Relaxed structures: As2Se3

One point defect at a time was put into As2Se3: As vacancy (3-fold site); Se vacancy (site 2 of 3). The perfect cell has 30 atoms. Its lattice was held, and the atoms relaxed.

As2Se3 (C2/m), relaxed in rev-vdW-DF2 (VASP):
{"group": "C2/m", "cell": {"a": 13.437, "b": 3.78, "c": 9.403, "beta": 95.94}, "sites": [["As", "4i", 0.1156, 0.5, 0.4418], ["As", "4i", 0.2007, 0, 0.1385], ["Se", "4i", 0.0313, 0, 0.2865], ["Se", "4i", 0.1255, 0.5, 0.9644], ["Se", "4i", 0.2223, 0, 0.6602]]}

A neutral As vacancy (3-fold site) in As2Se3 (C2/m), 30-atom cell, relaxed in rev-vdW-DF2 (VASP) (doubtful: the cell's symmetry or starting geometry may have kept it from a lower structure):
29
Lattice="-6.7171 -5.6704 0.1455 6.7171 -5.6704 -0.1455 -0.7705 0 9.3714" pbc="T T T"
Se -1.708 -1.89 0.292
Se -1.826 -9.49 0.413
Se -1.826 -5.631 0.413
As 2.512 -7.56 1.146
As 2.512 -3.858 1.221
As -4.205 -5.593 1.366
Se 0.199 -7.56 2.698
Se 0.141 -3.827 2.814
Se 3.441 -5.675 3.019
Se -6.576 -5.623 2.96
Se -3.355 -7.56 3.175
Se -3.277 -3.776 3.164
As 1.263 -9.409 4.144
As 1.263 -5.712 4.144
As 1.165 -1.89 4.158
As -1.897 -9.462 5.365
As -1.897 -5.659 5.365
Se 3.093 -7.56 5.865
Se 2.505 -3.773 6.107
Se -4.212 -5.677 6.252
Se -0.91 -7.56 6.714
Se 5.747 -5.51 6.73
Se -0.971 -3.941 6.875
As 3.414 -5.764 7.82
As -3.303 -3.687 7.966
As -3.409 -7.56 8.236
Se 0.912 -1.89 8.946
Se 0.817 -9.392 8.974
Se 0.817 -5.729 8.974

A neutral Se vacancy (site 2 of 3) in As2Se3 (C2/m), 30-atom cell, relaxed in rev-vdW-DF2 (VASP) (doubtful: the cell's symmetry or starting geometry may have kept it from a lower structure):
29
Lattice="-6.7171 -5.6704 0.1455 6.7171 -5.6704 -0.1455 -0.7705 0 9.3714" pbc="T T T"
Se -1.724 -9.537 0.286
Se -1.724 -5.584 0.286
Se -1.685 -1.89 0.41
As 2.563 -7.56 1.214
As 2.67 -3.698 1.353
As -4.047 -5.753 1.498
Se 0.202 -7.56 2.598
Se 0.139 -3.823 2.685
Se -6.578 -5.628 2.83
Se -3.254 -7.56 3.146
Se 3.468 -5.671 3.134
Se -3.249 -3.779 3.279
As 1.201 -9.444 4.059
As 1.201 -5.677 4.059
As 0.676 -1.89 4.244
As -1.95 -9.464 5.266
As -1.95 -5.657 5.266
As -1.734 -1.89 5.309
Se 2.494 -3.782 6.111
Se -4.223 -5.669 6.256
Se -0.931 -7.56 6.645
Se 5.852 -5.616 6.56
Se -0.865 -3.834 6.705
As -3.433 -7.56 8.009
As 3.335 -5.686 8.047
As -3.383 -3.765 8.193
Se 0.965 -9.406 8.991
Se 0.965 -5.715 8.991
Se 0.97 -1.89 9.02
